Relaxed structures: ScPd2In

In ScPd2In, every Sc atom was replaced by Y or Lu. Each began in the structure of ScPd2In, and the atoms and the lattice relaxed within its symmetry.

LuPd2In (Fm-3m), held on the lattice of ScPd2In, relaxed in PBEsol (VASP):
{"group": "Fm-3m", "cell": {"a": 6.486}, "sites": [["In", "4a", 0, 0, 0], ["Lu", "4b", 0, 0, 0.5], ["Pd", "8c", 0.25, 0.25, 0.25]]}
